Monoclinic Y4Si3Ge5 from first principles

Y4Si3Ge5 was built from YSi2 (I41/amd) by replacing 62.5% of the Si by Ge in an ordered pattern.

r2SCAN: meta-GGA DFT, gave the structure
HSE06: hybrid DFT, relaxed for itself
PBEsol: plane-wave DFT, relaxed for itself

Computing times, on virtual CPUs of a shared AMD EPYC server
Method | k-points | One run
r2SCAN | 6×6×6 | 2.9 min on 1 CPU
PBEsol | 6×6×6 | 1.8 min on 1 CPU
r2SCAN (second run) | 6×6×6 | 2.1 min on 1 CPU
HSE06 | 6×6×6 | 1.7 min on 8 CPUs
One run is the wall time to compute the 12-atom cell from scratch, at fixed geometry with those k-points, plus any analysis of its bands, orbitals and charges, which differs between methods.

HSE06 tends to make a metal's bands too wide and its moments too large, so a GGA is often nearer to measurement. The density of states is a broadened average over interpolated bands, and can be 20% or more from the value at the Fermi level itself.

data_Y4Si3Ge5
_symmetry_space_group_name_H-M 'C2'
_symmetry_Int_Tables_number 5
_cell_length_a 5.586
_cell_length_b 15.966
_cell_length_c 5.589
_cell_angle_alpha 90
_cell_angle_beta 90.11
_cell_angle_gamma 90
loop_
_atom_site_label
_atom_site_fract_x
_atom_site_fract_y
_atom_site_fract_z
Ge1 0.2449 0.3279 0.2547
Ge2 0 0.9213 0
Si1 0 0.421 0.5
Ge3 0 0.0855 0
Ge4 0 0.579 0.5
Si2 0.2523 0.1712 0.2529
Y1 0 0.5017 0
Y2 0 0.0014 0.5
Y3 0.2491 0.7461 0.2485

Formation energy (eV/atom): r2SCAN gives −0.557, HSE06 gives −0.547, PBEsol gives −0.593
Volume per atom (Å³): r2SCAN gives 20.77, HSE06 gives 20.72, PBEsol gives 20.24
Bulk modulus (GPa): HSE06 gives 80, PBEsol gives 82
Density of states within 0.4 eV of E_F (states/eV per atom): r2SCAN gives 0.34, HSE06 gives 0.30, PBEsol gives 0.36

It has no band gap in r2SCAN, and the states at the Fermi level are mainly Y d and Ge p. It has none in HSE06 either.

At 0 K, r2SCAN finds no imaginary vibration at the zone centre, though the machine-learned potential PET-OMAD-S finds a vibration that is very soft or unstable. Its r2SCAN energy of mixing from YSi2 and YGe2 in the I41/amd structure is +22 meV/atom.